Relaxed structures: MgCd3Zn2S6

In MgCd3Zn2S6, one Zn atom in 6 (site 2 of 2) was replaced by Al or In. All runs used one cell of 36 atoms, in which the atoms and the lattice relaxed.

MgCd3Zn2S6 (P3m1), relaxed in PBE (VASP):
{"group": "P3m1", "cell": {"a": 4.044, "c": 19.957}, "sites": [["Cd", "1b", "1/3", "2/3", 0.1654], ["Cd", "1b", "1/3", "2/3", 0.8351], ["Cd", "1c", "2/3", "1/3", 0.4949], ["Mg", "1a", 0, 0, 0.6674], ["S", "1a", 0, 0, 0.2142], ["S", "1a", 0, 0, 0.5445], ["S", "1b", "1/3", "2/3", 0.037], ["S", "1b", "1/3", "2/3", 0.7071], ["S", "1c", "2/3", "1/3", 0.3667], ["S", "1c", "2/3", "1/3", 0.8839], ["Zn", "1a", 0, 0, 0.332], ["Zn", "1c", "2/3", "1/3", 0.0018]]}

Al substituting for Zn (site 2 of 2) in MgCd3Zn2S6 (P3m1), 1 in 6, spin-polarized, relaxed in PBE (VASP):
{"group": "P31m", "cell": {"a": 7.035, "c": 20.007}, "sites": [["Al", "1a", 0, 0, 0.0017], ["Cd", "1a", 0, 0, 0.4946], ["Cd", "2b", "1/3", "2/3", 0.4949], ["Cd", "3c", 0, 0.6639, 0.8338], ["Cd", "3c", 0, 0.6698, 0.1679], ["Mg", "3c", 0, 0.334, 0.6663], ["S", "1a", 0, 0, 0.3663], ["S", "1a", 0, 0, 0.8869], ["S", "2b", "1/3", "2/3", 0.3668], ["S", "2b", "1/3", "2/3", 0.8834], ["S", "3c", 0, 0.3332, 0.5442], ["S", "3c", 0, 0.3359, 0.2145], ["S", "3c", 0, 0.6679, 0.7066], ["S", "3c", 0, 0.6809, 0.0364], ["Zn", "2b", "1/3", "2/3", 0.0008], ["Zn", "3c", 0, 0.3339, 0.3334]]}

In substituting for Zn (site 2 of 2) in MgCd3Zn2S6 (P3m1), 1 in 6, spin-polarized, relaxed in PBE (VASP):
{"group": "P31m", "cell": {"a": 7.079, "c": 19.981}, "sites": [["Cd", "1a", 0, 0, 0.4959], ["Cd", "2b", "1/3", "2/3", 0.4951], ["Cd", "3c", 0, 0.6618, 0.1689], ["Cd", "3c", 0, 0.6629, 0.8325], ["In", "1a", 0, 0, 0.0084], ["Mg", "3c", 0, 0.333, 0.666], ["S", "1a", 0, 0, 0.3676], ["S", "1a", 0, 0, 0.8772], ["S", "2b", "1/3", "2/3", 0.3667], ["S", "2b", "1/3", "2/3", 0.8819], ["S", "3c", 0, 0.3292, 0.2155], ["S", "3c", 0, 0.3337, 0.5432], ["S", "3c", 0, 0.629, 0.0404], ["S", "3c", 0, 0.6659, 0.7045], ["Zn", "2b", "1/3", "2/3", 0], ["Zn", "3c", 0, 0.3322, 0.3334]]}
